Relaxed structures: Sc2AlN3

One point defect at a time was put into Sc2AlN3: N vacancy (site 2 of 4); Al-on-Sc antisite (site 1 of 2). The perfect cell has 24 atoms. Its lattice was held, and the atoms relaxed.

Sc2AlN3 (C2/m), relaxed in PBEsol (Quantum ESPRESSO):
{"group": "C2/m", "cell": {"a": 15.936, "b": 3.071, "c": 5.348, "beta": 109.16}, "sites": [["Al", "4i", 0.0846, 0.5, 0.9201], ["N", "2a", 0, 0, 0], ["N", "2d", 0, 0.5, 0.5], ["N", "4i", 0.1607, 0, 0.8403], ["N", "4i", 0.1656, 0.5, 0.3231], ["Sc", "4i", 0.0805, 0, 0.409], ["Sc", "4i", 0.2482, 0.5, 0.7503]]}

A neutral N vacancy (site 2 of 4) in Sc2AlN3 (C2/m), 24-atom cell, relaxed in PBEsol (Quantum ESPRESSO):
23
Lattice="0 6.1428 0 1.7629 3.0714 -5.0489 -7.9678 -1.5357 -0.0122" pbc="T T T"
Al 0.211 4.676 -4.628
Al 0.209 7.613 -4.626
N -1.062 3.073 -4.243
N -1.077 6.143 -4.216
Sc -2.634 4.605 -3.778
Sc -2.649 7.68 -3.793
N -4.147 3.065 -3.453
N -4.148 6.147 -3.459
Sc -5.639 1.535 -3.002
Sc -5.642 4.608 -2.99
N 0.881 1.536 -2.524
N 0.881 4.607 -2.524
Sc -0.563 3.07 -2.071
Sc -0.566 6.144 -2.059
N -2.057 1.531 -1.602
N -2.058 4.613 -1.608
Sc -3.556 -0.002 -1.268
Sc -3.571 3.074 -1.283
N -5.128 1.535 -0.845
N -5.143 4.605 -0.818
Al -6.414 0.066 -0.435
Al -6.416 3.002 -0.433
N 0 3.071 0

A neutral Al-on-Sc antisite (site 1 of 2) in Sc2AlN3 (C2/m), 24-atom cell, relaxed in PBEsol (Quantum ESPRESSO):
24
Lattice="0 6.1428 0 1.7629 3.0714 -5.0489 -7.9678 -1.5357 -0.0122" pbc="T T T"
Al 0.276 4.61 -4.661
Al 0.275 7.677 -4.66
N -1.049 3.071 -4.184
N -1.085 6.144 -4.24
Sc -2.625 1.542 -3.781
Sc -2.62 4.6 -3.778
N -4.146 3.079 -3.423
N -4.14 6.135 -3.41
Sc -5.669 1.535 -2.983
Sc -5.67 4.608 -3.011
N 0.835 1.577 -2.511
N 0.837 4.567 -2.507
Al -0.549 3.071 -2.074
Sc -0.562 6.143 -2.062
N -2.031 1.569 -1.632
N -2.028 4.573 -1.629
Sc -3.555 -0.001 -1.261
Sc -3.562 3.072 -1.265
N -5.112 1.53 -0.812
N -5.12 4.613 -0.827
Al -6.486 0.003 -0.427
Al -6.489 3.068 -0.429
N -0.023 3.071 -0.088
N -7.958 4.606 -0.014
